Relaxed structures: Hf2ZrRh

A uniaxial stress strained Hf2ZrRh along [110]. Positive strain is tensile. Indices refer to the conventional cell of the ordered crystal (P4/mmm). The atoms and the rest of the lattice relaxed, so that the only stress is the imposed one.

Hf2ZrRh (P4/mmm), relaxed in SG4 (VASP):
{"group": "P4/mmm", "cell": {"a": 3.253, "c": 7.26}, "sites": [["Hf", "2g", 0, 0, 0.2817], ["Rh", "1d", 0.5, 0.5, 0.5], ["Zr", "1c", 0.5, 0.5, 0]]}

Hf2ZrRh (P4/mmm), relaxed in rVV10 (VASP):
{"group": "P4/mmm", "cell": {"a": 3.313, "c": 7.392}, "sites": [["Hf", "2g", 0, 0, 0.2807], ["Rh", "1d", 0.5, 0.5, 0.5], ["Zr", "1c", 0.5, 0.5, 0]]}

Hf2ZrRh (P4/mmm), relaxed in r2SCAN+SOC (our DFT code):
{"group": "P4/mmm", "cell": {"a": 3.276, "c": 7.352}, "sites": [["Hf", "2g", 0, 0, 0.2826], ["Rh", "1d", 0.5, 0.5, 0.5], ["Zr", "1c", 0.5, 0.5, 0]]}

Hf2ZrRh (P4/mmm), relaxed in HSE06 (our DFT code):
{"group": "P4/mmm", "cell": {"a": 3.274, "c": 7.413}, "sites": [["Hf", "2g", 0, 0, 0.2827], ["Rh", "1d", 0.5, 0.5, 0.5], ["Zr", "1c", 0.5, 0.5, 0]]}

Hf2ZrRh (P4/mmm), relaxed in HSEsol+SOC (our DFT code):
{"group": "P4/mmm", "cell": {"a": 3.247, "c": 7.319}, "sites": [["Hf", "2g", 0, 0, 0.2823], ["Rh", "1d", 0.5, 0.5, 0.5], ["Zr", "1c", 0.5, 0.5, 0]]}

Hf2ZrRh (P4/mmm), relaxed in optB88-vdW (SIESTA):
{"group": "P4/mmm", "cell": {"a": 3.289, "c": 7.319}, "sites": [["Hf", "2g", 0, 0, 0.2806], ["Rh", "1d", 0.5, 0.5, 0.5], ["Zr", "1c", 0.5, 0.5, 0]]}

Hf2ZrRh (P4/mmm), -1.6% uniaxial strain along [110], relaxed in r2SCAN (our DFT code):
{"group": "Cmmm", "cell": {"a": 4.562, "b": 4.67, "c": 7.389}, "sites": [["Hf", "4k", 0, 0, 0.2826], ["Rh", "2c", 0, 0.5, 0.5], ["Zr", "2b", 0, 0.5, 0]]}

Hf2ZrRh (P4/mmm), -1.6% uniaxial strain along [110], relaxed in PBEsol (our DFT code):
{"group": "Cmmm", "cell": {"a": 4.529, "b": 4.631, "c": 7.284}, "sites": [["Hf", "4k", 0, 0, 0.2811], ["Rh", "2c", 0, 0.5, 0.5], ["Zr", "2b", 0, 0.5, 0]]}

Hf2ZrRh (P4/mmm), -1.6% uniaxial strain along [110], relaxed in SG4 (VASP):
{"group": "Cmmm", "cell": {"a": 4.527, "b": 4.628, "c": 7.302}, "sites": [["Hf", "4k", 0, 0, 0.2817], ["Rh", "2c", 0, 0.5, 0.5], ["Zr", "2b", 0, 0.5, 0]]}

Hf2ZrRh (P4/mmm), -1.6% uniaxial strain along [110], relaxed in rVV10 (VASP):
{"group": "Cmmm", "cell": {"a": 4.611, "b": 4.714, "c": 7.435}, "sites": [["Hf", "4k", 0, 0, 0.2807], ["Rh", "2c", 0, 0.5, 0.5], ["Zr", "2b", 0, 0.5, 0]]}

Hf2ZrRh (P4/mmm), -1.6% uniaxial strain along [110], relaxed in r2SCAN+SOC (our DFT code):
{"group": "Cmmm", "cell": {"a": 4.559, "b": 4.662, "c": 7.393}, "sites": [["Hf", "4k", 0, 0, 0.2825], ["Rh", "2c", 0, 0.5, 0.5], ["Zr", "2b", 0, 0.5, 0]]}

Hf2ZrRh (P4/mmm), -1.6% uniaxial strain along [110], relaxed in HSE06 (our DFT code):
{"group": "Cmmm", "cell": {"a": 4.556, "b": 4.658, "c": 7.451}, "sites": [["Hf", "4k", 0, 0, 0.2827], ["Rh", "2c", 0, 0.5, 0.5], ["Zr", "2b", 0, 0.5, 0]]}

Hf2ZrRh (P4/mmm), -1.6% uniaxial strain along [110], relaxed in HSEsol+SOC (our DFT code):
{"group": "Cmmm", "cell": {"a": 4.518, "b": 4.62, "c": 7.356}, "sites": [["Hf", "4k", 0, 0, 0.2823], ["Rh", "2c", 0, 0.5, 0.5], ["Zr", "2b", 0, 0.5, 0]]}

Hf2ZrRh (P4/mmm), -1.6% uniaxial strain along [110], relaxed in optB88-vdW (SIESTA):
{"group": "Cmmm", "cell": {"a": 4.577, "b": 4.68, "c": 7.362}, "sites": [["Hf", "4k", 0, 0, 0.2806], ["Rh", "2c", 0, 0.5, 0.5], ["Zr", "2b", 0, 0.5, 0]]}

Hf2ZrRh (P4/mmm), -0.8% uniaxial strain along [110], relaxed in r2SCAN (our DFT code):
{"group": "Cmmm", "cell": {"a": 4.6, "b": 4.654, "c": 7.37}, "sites": [["Hf", "4k", 0, 0, 0.2827], ["Rh", "2c", 0, 0.5, 0.5], ["Zr", "2b", 0, 0.5, 0]]}

Hf2ZrRh (P4/mmm), -0.8% uniaxial strain along [110], relaxed in PBEsol (our DFT code):
{"group": "Cmmm", "cell": {"a": 4.566, "b": 4.617, "c": 7.263}, "sites": [["Hf", "4k", 0, 0, 0.2811], ["Rh", "2c", 0, 0.5, 0.5], ["Zr", "2b", 0, 0.5, 0]]}

Hf2ZrRh (P4/mmm), -0.8% uniaxial strain along [110], relaxed in SG4 (VASP):
{"group": "Cmmm", "cell": {"a": 4.564, "b": 4.615, "c": 7.28}, "sites": [["Hf", "4k", 0, 0, 0.2817], ["Rh", "2c", 0, 0.5, 0.5], ["Zr", "2b", 0, 0.5, 0]]}

Hf2ZrRh (P4/mmm), -0.8% uniaxial strain along [110], relaxed in rVV10 (VASP):
{"group": "Cmmm", "cell": {"a": 4.648, "b": 4.7, "c": 7.413}, "sites": [["Hf", "4k", 0, 0, 0.2807], ["Rh", "2c", 0, 0.5, 0.5], ["Zr", "2b", 0, 0.5, 0]]}

Hf2ZrRh (P4/mmm), -0.8% uniaxial strain along [110], relaxed in r2SCAN+SOC (our DFT code):
{"group": "Cmmm", "cell": {"a": 4.596, "b": 4.647, "c": 7.372}, "sites": [["Hf", "4k", 0, 0, 0.2826], ["Rh", "2c", 0, 0.5, 0.5], ["Zr", "2b", 0, 0.5, 0]]}

Hf2ZrRh (P4/mmm), -0.8% uniaxial strain along [110], relaxed in HSE06 (our DFT code):
{"group": "Cmmm", "cell": {"a": 4.593, "b": 4.644, "c": 7.431}, "sites": [["Hf", "4k", 0, 0, 0.2827], ["Rh", "2c", 0, 0.5, 0.5], ["Zr", "2b", 0, 0.5, 0]]}

Hf2ZrRh (P4/mmm), -0.8% uniaxial strain along [110], relaxed in HSEsol+SOC (our DFT code):
{"group": "Cmmm", "cell": {"a": 4.555, "b": 4.606, "c": 7.337}, "sites": [["Hf", "4k", 0, 0, 0.2823], ["Rh", "2c", 0, 0.5, 0.5], ["Zr", "2b", 0, 0.5, 0]]}

Hf2ZrRh (P4/mmm), -0.8% uniaxial strain along [110], relaxed in optB88-vdW (SIESTA):
{"group": "Cmmm", "cell": {"a": 4.614, "b": 4.666, "c": 7.338}, "sites": [["Hf", "4k", 0, 0, 0.2806], ["Rh", "2c", 0, 0.5, 0.5], ["Zr", "2b", 0, 0.5, 0]]}

Hf2ZrRh (P4/mmm), +0.8% uniaxial strain along [110], relaxed in r2SCAN (our DFT code):
{"group": "Cmmm", "cell": {"a": 4.621, "b": 4.674, "c": 7.336}, "sites": [["Hf", "4k", 0, 0, 0.2827], ["Rh", "2c", 0, 0.5, 0.5], ["Zr", "2b", 0, 0.5, 0]]}

Hf2ZrRh (P4/mmm), +0.8% uniaxial strain along [110], relaxed in PBEsol (our DFT code):
{"group": "Cmmm", "cell": {"a": 4.589, "b": 4.639, "c": 7.223}, "sites": [["Hf", "4k", 0, 0, 0.281], ["Rh", "2c", 0, 0.5, 0.5], ["Zr", "2b", 0, 0.5, 0]]}

Hf2ZrRh (P4/mmm), +0.8% uniaxial strain along [110], relaxed in SG4 (VASP):
{"group": "Cmmm", "cell": {"a": 4.587, "b": 4.638, "c": 7.24}, "sites": [["Hf", "4k", 0, 0, 0.2816], ["Rh", "2c", 0, 0.5, 0.5], ["Zr", "2b", 0, 0.5, 0]]}

Hf2ZrRh (P4/mmm), +0.8% uniaxial strain along [110], relaxed in rVV10 (VASP):
{"group": "Cmmm", "cell": {"a": 4.671, "b": 4.723, "c": 7.372}, "sites": [["Hf", "4k", 0, 0, 0.2806], ["Rh", "2c", 0, 0.5, 0.5], ["Zr", "2b", 0, 0.5, 0]]}

Hf2ZrRh (P4/mmm), +0.8% uniaxial strain along [110], relaxed in r2SCAN+SOC (our DFT code):
{"group": "Cmmm", "cell": {"a": 4.619, "b": 4.67, "c": 7.333}, "sites": [["Hf", "4k", 0, 0, 0.2826], ["Rh", "2c", 0, 0.5, 0.5], ["Zr", "2b", 0, 0.5, 0]]}

Hf2ZrRh (P4/mmm), +0.8% uniaxial strain along [110], relaxed in HSE06 (our DFT code):
{"group": "Cmmm", "cell": {"a": 4.617, "b": 4.667, "c": 7.395}, "sites": [["Hf", "4k", 0, 0, 0.2826], ["Rh", "2c", 0, 0.5, 0.5], ["Zr", "2b", 0, 0.5, 0]]}

Hf2ZrRh (P4/mmm), +0.8% uniaxial strain along [110], relaxed in HSEsol+SOC (our DFT code):
{"group": "Cmmm", "cell": {"a": 4.578, "b": 4.629, "c": 7.302}, "sites": [["Hf", "4k", 0, 0, 0.2823], ["Rh", "2c", 0, 0.5, 0.5], ["Zr", "2b", 0, 0.5, 0]]}

Hf2ZrRh (P4/mmm), +0.8% uniaxial strain along [110], relaxed in optB88-vdW (SIESTA):
{"group": "Cmmm", "cell": {"a": 4.635, "b": 4.688, "c": 7.301}, "sites": [["Hf", "4k", 0, 0, 0.2806], ["Rh", "2c", 0, 0.5, 0.5], ["Zr", "2b", 0, 0.5, 0]]}

Hf2ZrRh (P4/mmm), +1.6% uniaxial strain along [110], relaxed in r2SCAN (our DFT code):
{"group": "Cmmm", "cell": {"a": 4.605, "b": 4.711, "c": 7.319}, "sites": [["Hf", "4k", 0, 0, 0.2826], ["Rh", "2c", 0, 0.5, 0.5], ["Zr", "2b", 0, 0.5, 0]]}

Hf2ZrRh (P4/mmm), +1.6% uniaxial strain along [110], relaxed in PBEsol (our DFT code):
{"group": "Cmmm", "cell": {"a": 4.575, "b": 4.676, "c": 7.205}, "sites": [["Hf", "4k", 0, 0, 0.2809], ["Rh", "2c", 0, 0.5, 0.5], ["Zr", "2b", 0, 0.5, 0]]}

Hf2ZrRh (P4/mmm), +1.6% uniaxial strain along [110], relaxed in SG4 (VASP):
{"group": "Cmmm", "cell": {"a": 4.573, "b": 4.675, "c": 7.222}, "sites": [["Hf", "4k", 0, 0, 0.2816], ["Rh", "2c", 0, 0.5, 0.5], ["Zr", "2b", 0, 0.5, 0]]}

Hf2ZrRh (P4/mmm), +1.6% uniaxial strain along [110], relaxed in rVV10 (VASP):
{"group": "Cmmm", "cell": {"a": 4.657, "b": 4.76, "c": 7.353}, "sites": [["Hf", "4k", 0, 0, 0.2806], ["Rh", "2c", 0, 0.5, 0.5], ["Zr", "2b", 0, 0.5, 0]]}

Hf2ZrRh (P4/mmm), +1.6% uniaxial strain along [110], relaxed in r2SCAN+SOC (our DFT code):
{"group": "Cmmm", "cell": {"a": 4.605, "b": 4.707, "c": 7.315}, "sites": [["Hf", "4k", 0, 0, 0.2825], ["Rh", "2c", 0, 0.5, 0.5], ["Zr", "2b", 0, 0.5, 0]]}

Hf2ZrRh (P4/mmm), +1.6% uniaxial strain along [110], relaxed in HSE06 (our DFT code):
{"group": "Cmmm", "cell": {"a": 4.603, "b": 4.704, "c": 7.379}, "sites": [["Hf", "4k", 0, 0, 0.2826], ["Rh", "2c", 0, 0.5, 0.5], ["Zr", "2b", 0, 0.5, 0]]}

Hf2ZrRh (P4/mmm), +1.6% uniaxial strain along [110], relaxed in HSEsol+SOC (our DFT code):
{"group": "Cmmm", "cell": {"a": 4.564, "b": 4.665, "c": 7.286}, "sites": [["Hf", "4k", 0, 0, 0.2822], ["Rh", "2c", 0, 0.5, 0.5], ["Zr", "2b", 0, 0.5, 0]]}

Hf2ZrRh (P4/mmm), +1.6% uniaxial strain along [110], relaxed in optB88-vdW (SIESTA):
{"group": "Cmmm", "cell": {"a": 4.619, "b": 4.726, "c": 7.284}, "sites": [["Hf", "4k", 0, 0, 0.2805], ["Rh", "2c", 0, 0.5, 0.5], ["Zr", "2b", 0, 0.5, 0]]}

Hf2ZrRh (P4/mmm), +1.6% uniaxial strain along [110], other dimensions held, relaxed in r2SCAN (our DFT code):
{"group": "Cmmm", "cell": {"a": 4.637, "b": 4.711, "c": 7.354}, "sites": [["Hf", "4k", 0, 0, 0.2832], ["Rh", "2c", 0, 0.5, 0.5], ["Zr", "2b", 0, 0.5, 0]]}

Hf2ZrRh (P4/mmm), +1.6% uniaxial strain along [110], other dimensions held, relaxed in PBEsol (our DFT code):
{"group": "Cmmm", "cell": {"a": 4.603, "b": 4.676, "c": 7.243}, "sites": [["Hf", "4k", 0, 0, 0.2816], ["Rh", "2c", 0, 0.5, 0.5], ["Zr", "2b", 0, 0.5, 0]]}

Hf2ZrRh (P4/mmm), +1.6% uniaxial strain along [110], other dimensions held, relaxed in SG4 (VASP):
{"group": "Cmmm", "cell": {"a": 4.601, "b": 4.675, "c": 7.259}, "sites": [["Hf", "4k", 0, 0, 0.2822], ["Rh", "2c", 0, 0.5, 0.5], ["Zr", "2b", 0, 0.5, 0]]}

Hf2ZrRh (P4/mmm), +1.6% uniaxial strain along [110], other dimensions held, relaxed in rVV10 (VASP):
{"group": "Cmmm", "cell": {"a": 4.686, "b": 4.76, "c": 7.392}, "sites": [["Hf", "4k", 0, 0, 0.2811], ["Rh", "2c", 0, 0.5, 0.5], ["Zr", "2b", 0, 0.5, 0]]}

Hf2ZrRh (P4/mmm), +1.6% uniaxial strain along [110], other dimensions held, relaxed in r2SCAN+SOC (our DFT code):
{"group": "Cmmm", "cell": {"a": 4.633, "b": 4.707, "c": 7.352}, "sites": [["Hf", "4k", 0, 0, 0.2831], ["Rh", "2c", 0, 0.5, 0.5], ["Zr", "2b", 0, 0.5, 0]]}

Hf2ZrRh (P4/mmm), +1.6% uniaxial strain along [110], other dimensions held, relaxed in HSE06 (our DFT code):
{"group": "Cmmm", "cell": {"a": 4.63, "b": 4.704, "c": 7.412}, "sites": [["Hf", "4k", 0, 0, 0.2831], ["Rh", "2c", 0, 0.5, 0.5], ["Zr", "2b", 0, 0.5, 0]]}

Hf2ZrRh (P4/mmm), +1.6% uniaxial strain along [110], other dimensions held, relaxed in HSEsol+SOC (our DFT code):
{"group": "Cmmm", "cell": {"a": 4.592, "b": 4.665, "c": 7.32}, "sites": [["Hf", "4k", 0, 0, 0.2828], ["Rh", "2c", 0, 0.5, 0.5], ["Zr", "2b", 0, 0.5, 0]]}

Hf2ZrRh (P4/mmm), +1.6% uniaxial strain along [110], other dimensions held, relaxed in optB88-vdW (SIESTA):
{"group": "Cmmm", "cell": {"a": 4.651, "b": 4.726, "c": 7.318}, "sites": [["Hf", "4k", 0, 0, 0.2811], ["Rh", "2c", 0, 0.5, 0.5], ["Zr", "2b", 0, 0.5, 0]]}
